Relaxed structures: LuNbSe4

In strained LuNbSe4, one Nb atom in 4 was replaced by Ti, Mo or Ta. All runs used one cell of 24 atoms, in which the atoms and the lattice normal to the strained plane relaxed.

LuNbSe4 (P-6m2), under -1% of biaxial strain in the (0001) plane, relaxed in PBE+D3(BJ):
{"group": "P-6m2", "cell": {"a": 3.492, "c": 13.041}, "sites": [["Lu", "1d", "1/3", "2/3", 0.5], ["Nb", "1a", 0, 0, 0], ["Se", "2g", 0, 0, 0.3554], ["Se", "2h", "1/3", "2/3", 0.1273]]}

Ti substituting for Nb in LuNbSe4 (P-6m2), under -1% of biaxial strain in the (0001) plane, 1 in 4, spin-polarized, relaxed in PBE+D3(BJ):
{"group": "P-6m2", "cell": {"a": 6.984, "c": 13.015}, "sites": [["Lu", "1f", "2/3", "1/3", 0.5], ["Lu", "3k", 0.1668, 0.3337, 0.5], ["Nb", "3j", 0.0117, 0.5059, 0], ["Se", "2g", 0, 0, 0.3556], ["Se", "2i", "2/3", "1/3", 0.1237], ["Se", "6n", 0.1648, 0.3295, 0.1278], ["Se", "6n", 0.5002, 0.0004, 0.355], ["Ti", "1a", 0, 0, 0]]}

Mo substituting for Nb in LuNbSe4 (P-6m2), under -1% of biaxial strain in the (0001) plane, 1 in 4, relaxed in PBE+D3(BJ):
{"group": "P-6m2", "cell": {"a": 6.984, "c": 12.981}, "sites": [["Lu", "1f", "2/3", "1/3", 0.5], ["Lu", "3k", 0.1667, 0.3333, 0.5], ["Mo", "1a", 0, 0, 0], ["Nb", "3j", 0.5024, 0.0049, 0], ["Se", "2g", 0, 0, 0.3546], ["Se", "2i", "2/3", "1/3", 0.1292], ["Se", "6n", 0.0004, 0.5002, 0.3548], ["Se", "6n", 0.1645, 0.329, 0.1254]]}

Ta substituting for Nb in LuNbSe4 (P-6m2), under -1% of biaxial strain in the (0001) plane, 1 in 4, relaxed in PBE+D3(BJ):
{"group": "P-6m2", "cell": {"a": 6.984, "c": 13.057}, "sites": [["Lu", "1f", "2/3", "1/3", 0.5], ["Lu", "3k", 0.1665, 0.3331, 0.5], ["Nb", "3j", 0.5052, 0.0104, 0], ["Se", "2g", 0, 0, 0.3553], ["Se", "2i", "2/3", "1/3", 0.1308], ["Se", "6n", 0.0003, 0.5002, 0.3556], ["Se", "6n", 0.1668, 0.3336, 0.1258], ["Ta", "1a", 0, 0, 0]]}
